Relaxed structures: Mo5Ag2

In Mo5Ag2, one Ag atom in 10 was replaced by Cu or In. All runs used one cell of 35 atoms, in which the atoms and the lattice relaxed.

Mo5Ag2 (I4/mmm), relaxed in r2SCAN:
{"group": "I4/mmm", "cell": {"a": 3.15, "c": 22.886}, "sites": [["Ag", "4e", 0, 0, 0.213], ["Mo", "2b", 0, 0, 0.5], ["Mo", "4e", 0, 0, 0.0689], ["Mo", "4e", 0, 0, 0.3672]]}

Mo5Ag2 (I4/mmm), relaxed in PBEsol:
{"group": "I4/mmm", "cell": {"a": 3.141, "c": 22.41}, "sites": [["Ag", "4e", 0, 0, 0.2135], ["Mo", "2b", 0, 0, 0.5], ["Mo", "4e", 0, 0, 0.0696], ["Mo", "4e", 0, 0, 0.3656]]}

Mo5Ag2 (I4/mmm), relaxed in HSE12s (doubtful: the cell's symmetry or starting geometry may have kept it from a lower structure):
{"group": "I4/mmm", "cell": {"a": 3.111, "c": 23.429}, "sites": [["Ag", "4e", 0, 0, 0.2115], ["Mo", "2b", 0, 0, 0.5], ["Mo", "4e", 0, 0, 0.0672], ["Mo", "4e", 0, 0, 0.3708]]}

Mo5Ag2 (I4/mmm), relaxed in HSE06 (doubtful: the cell's symmetry or starting geometry may have kept it from a lower structure):
{"group": "I4/mmm", "cell": {"a": 3.118, "c": 23.317}, "sites": [["Ag", "4e", 0, 0, 0.2118], ["Mo", "2b", 0, 0, 0.5], ["Mo", "4e", 0, 0, 0.0675], ["Mo", "4e", 0, 0, 0.3698]]}

Cu substituting for Ag in Mo5Ag2 (I4/mmm), 1 in 10, relaxed in r2SCAN:
{"group": "I4", "cell": {"a": 7.059, "c": 22.557}, "sites": [["Ag", "2a", 0, 0, 0.5897], ["Ag", "8c", 0.0841, 0.3003, 0.5112], ["Ag", "8c", 0.1046, 0.2911, 0.0836], ["Cu", "2a", 0, 0, 0.0199], ["Mo", "2a", 0, 0, 0.1652], ["Mo", "2a", 0, 0, 0.2997], ["Mo", "2a", 0, 0, 0.433], ["Mo", "2a", 0, 0, 0.7265], ["Mo", "2a", 0, 0, 0.8627], ["Mo", "8c", 0.09, 0.262, 0.9378], ["Mo", "8c", 0.098, 0.2994, 0.3709], ["Mo", "8c", 0.1011, 0.3, 0.2309], ["Mo", "8c", 0.1023, 0.3019, 0.8006], ["Mo", "8c", 0.1054, 0.311, 0.6659]]}

Cu substituting for Ag in Mo5Ag2 (I4/mmm), 1 in 10, relaxed in PBEsol:
{"group": "I4", "cell": {"a": 7.029, "c": 22.174}, "sites": [["Ag", "2a", 0, 0, 0.5881], ["Ag", "8c", 0.0854, 0.3017, 0.5117], ["Ag", "8c", 0.1038, 0.2908, 0.0837], ["Cu", "2a", 0, 0, 0.0198], ["Mo", "2a", 0, 0, 0.1645], ["Mo", "2a", 0, 0, 0.2999], ["Mo", "2a", 0, 0, 0.4345], ["Mo", "2a", 0, 0, 0.7263], ["Mo", "2a", 0, 0, 0.8635], ["Mo", "8c", 0.0917, 0.2654, 0.9386], ["Mo", "8c", 0.0974, 0.2998, 0.3715], ["Mo", "8c", 0.101, 0.2998, 0.2304], ["Mo", "8c", 0.102, 0.3018, 0.8005], ["Mo", "8c", 0.1027, 0.3083, 0.6644]]}

Cu substituting for Ag in Mo5Ag2 (I4/mmm), 1 in 10, relaxed in HSE06 (doubtful: the cells may differ in a second way, such as a distortion that only some of them made, so their differences needn't come from the stated change):
{"group": "I4", "cell": {"a": 6.935, "c": 23.618}, "sites": [["Ag", "2a", 0, 0, 0.5991], ["Ag", "8c", 0.0821, 0.2962, 0.5082], ["Ag", "8c", 0.1105, 0.2927, 0.083], ["Cu", "2a", 0, 0, 0.0168], ["Mo", "2a", 0, 0, 0.1646], ["Mo", "2a", 0, 0, 0.3005], ["Mo", "2a", 0, 0, 0.4278], ["Mo", "2a", 0, 0, 0.7295], ["Mo", "2a", 0, 0, 0.861], ["Mo", "8c", 0.0879, 0.2588, 0.9331], ["Mo", "8c", 0.0988, 0.299, 0.3686], ["Mo", "8c", 0.1022, 0.3006, 0.8011], ["Mo", "8c", 0.1024, 0.3002, 0.2357], ["Mo", "8c", 0.1208, 0.3335, 0.6704]]}

In substituting for Ag in Mo5Ag2 (I4/mmm), 1 in 10, relaxed in r2SCAN:
{"group": "I4", "cell": {"a": 6.99, "c": 23.594}, "sites": [["Ag", "2a", 0, 0, 0.5802], ["Ag", "8c", 0.0871, 0.3002, 0.0915], ["Ag", "8c", 0.1087, 0.304, 0.5138], ["In", "2a", 0, 0, 0.005], ["Mo", "2a", 0, 0, 0.1714], ["Mo", "2a", 0, 0, 0.3001], ["Mo", "2a", 0, 0, 0.4335], ["Mo", "2a", 0, 0, 0.7386], ["Mo", "2a", 0, 0, 0.8711], ["Mo", "8c", 0.0898, 0.2677, 0.6682], ["Mo", "8c", 0.0977, 0.2995, 0.2316], ["Mo", "8c", 0.1015, 0.3002, 0.3653], ["Mo", "8c", 0.1022, 0.3012, 0.7996], ["Mo", "8c", 0.114, 0.3202, 0.9301]]}

In substituting for Ag in Mo5Ag2 (I4/mmm), 1 in 10, relaxed in PBEsol:
{"group": "I4", "cell": {"a": 6.962, "c": 23.09}, "sites": [["Ag", "2a", 0, 0, 0.5876], ["Ag", "8c", 0.0985, 0.2999, 0.0882], ["Ag", "8c", 0.1009, 0.2982, 0.5138], ["In", "2a", 0, 0, 0.0092], ["Mo", "2a", 0, 0, 0.1684], ["Mo", "2a", 0, 0, 0.2998], ["Mo", "2a", 0, 0, 0.4329], ["Mo", "2a", 0, 0, 0.7332], ["Mo", "2a", 0, 0, 0.8693], ["Mo", "8c", 0.0961, 0.2983, 0.668], ["Mo", "8c", 0.0995, 0.3002, 0.7997], ["Mo", "8c", 0.1001, 0.3, 0.2318], ["Mo", "8c", 0.1011, 0.2997, 0.3669], ["Mo", "8c", 0.1044, 0.3114, 0.9317]]}

In substituting for Ag in Mo5Ag2 (I4/mmm), 1 in 10, relaxed in HSE12s (doubtful: the cells may differ in a second way, such as a distortion that only some of them made, so their differences needn't come from the stated change):
{"group": "I4", "cell": {"a": 6.913, "c": 24.162}, "sites": [["Ag", "2a", 0, 0, 0.5812], ["Ag", "8c", 0.0856, 0.2981, 0.0935], ["Ag", "8c", 0.1145, 0.3053, 0.5136], ["In", "2a", 0, 0, 0.9985], ["Mo", "2a", 0, 0, 0.1753], ["Mo", "2a", 0, 0, 0.2998], ["Mo", "2a", 0, 0, 0.4342], ["Mo", "2a", 0, 0, 0.7398], ["Mo", "2a", 0, 0, 0.8689], ["Mo", "8c", 0.0854, 0.2619, 0.6708], ["Mo", "8c", 0.0989, 0.2986, 0.2331], ["Mo", "8c", 0.1026, 0.3002, 0.7994], ["Mo", "8c", 0.1026, 0.3001, 0.3628], ["Mo", "8c", 0.1233, 0.3335, 0.9274]]}

In substituting for Ag in Mo5Ag2 (I4/mmm), 1 in 10, relaxed in HSE06 (doubtful: the cells may differ in a second way, such as a distortion that only some of them made, so their differences needn't come from the stated change):
{"group": "I4", "cell": {"a": 6.926, "c": 24.07}, "sites": [["Ag", "2a", 0, 0, 0.5808], ["Ag", "8c", 0.0853, 0.2984, 0.0934], ["Ag", "8c", 0.1144, 0.3052, 0.5138], ["In", "2a", 0, 0, 0.9996], ["Mo", "2a", 0, 0, 0.1744], ["Mo", "2a", 0, 0, 0.2997], ["Mo", "2a", 0, 0, 0.4344], ["Mo", "2a", 0, 0, 0.7398], ["Mo", "2a", 0, 0, 0.8695], ["Mo", "8c", 0.0863, 0.2621, 0.6702], ["Mo", "8c", 0.0984, 0.2988, 0.2328], ["Mo", "8c", 0.1026, 0.3003, 0.7994], ["Mo", "8c", 0.1026, 0.3001, 0.363], ["Mo", "8c", 0.1221, 0.3326, 0.928]]}
